Crystal record: Eu3CdNb2O9 (P-3m1)

The starting structure is that of Ba3ZnNb2O9 (P-3m1), with Ba replaced by Eu, and Zn replaced by Cd.

Method
VASP relaxed the atoms and the lattice in PBE+U, with PBE PAW potentials (O, Nb_pv, Cd, Eu), a 520 eV cutoff, Gaussian smearing of 0.05 eV, U = 6 eV on Eu f and 5×5×3 k-points along the computed cell's own vectors. The spins are collinear and spin–orbit coupling is left out, so no moment has an orbital part. An atom's moment is the part within a sphere round it, so the atoms' moments needn't add up to the cell's. In a test, a search of spin orders like the one below ended with antiparallel spins for three in four known antiferromagnets, and with parallel ones for seven in eight ferromagnets.

Computing times, on virtual CPUs of a shared server
Method | k-points | Work | Runs | Total CPU time
PBE+U (VASP) | 5×5×3 | 1 cell of 15 atoms, relaxed | 6 | 2.2 h
A total includes any relaxation, mostly from another method's geometry, and further runs for band edges, spin states, other properties or references, whose cells and meshes can differ.

A machine-learned potential finds that the relaxed structure, once disturbed, distorts and gains about 73 meV per atom or more. The PBE+U formation energy is against the pure elements, each relaxed by the same method. It includes the fitted corrections of Wang et al. (2021) that the Materials Project uses: −0.687 eV for each O. In a test on known compounds, such values lay typically 0.05 eV per atom from measured enthalpies, and over 0.18 in one case of ten. It doesn't show whether the crystal is stable against other compounds.

Structure
The crystal is trigonal (P-3m1). Its 15-atom cell in fractional coordinates:
a, b, c = 5.821, 5.821, 7.495 Å; α, β, γ = 90°, 90°, 120°
O 0.8308 0.1692 0.6955
O 0.8308 0.6615 0.6955
O 0.3385 0.1692 0.6955
O 0.6615 0.8308 0.3045
O 0.1692 0.3385 0.3045
O 0.1692 0.8308 0.3045
O 0.5 0 0
O 0 0.5 0
O 0.5 0.5 0
Nb 0.3333 0.6667 0.1767
Nb 0.6667 0.3333 0.8233
Cd 0 0 0.5
Eu 0.6667 0.3333 0.2828
Eu 0.3333 0.6667 0.7172
Eu 0 0 0

Spin moments in μB, in the same order of atoms:
PBE+U: −0.01 −0.01 −0.01 −0.01 −0.01 −0.01 −0.02 −0.02 −0.02 0.01 0.01 0.00 6.74 6.74 6.73

Results
Net spin moment of the 15-atom cell: PBE+U gives 21.00 μB
Formation energy: PBE+U gives −2.956 eV/atom
Volume: PBE+U gives 14.66 Å³ per atom

In PBE+U the state given has parallel spins, and a gap at the computed k-points. Its spins started with sizes of 0.6 μB on Nb and 7 μB on Eu. The crystal was first relaxed from a start with parallel spins, and two other patterns of signs were then tried at that geometry. The first state is the one given. The nearest other had antiparallel spins that don't cancel, with a net moment of 7.00 μB for this cell, and lay within 1 meV per atom of Eu of it, above or below. So small a difference leaves the true order open. The relaxation kept the symmetry of the atoms and their starting spins. Any distortions of under 0.02 Å were then averaged out.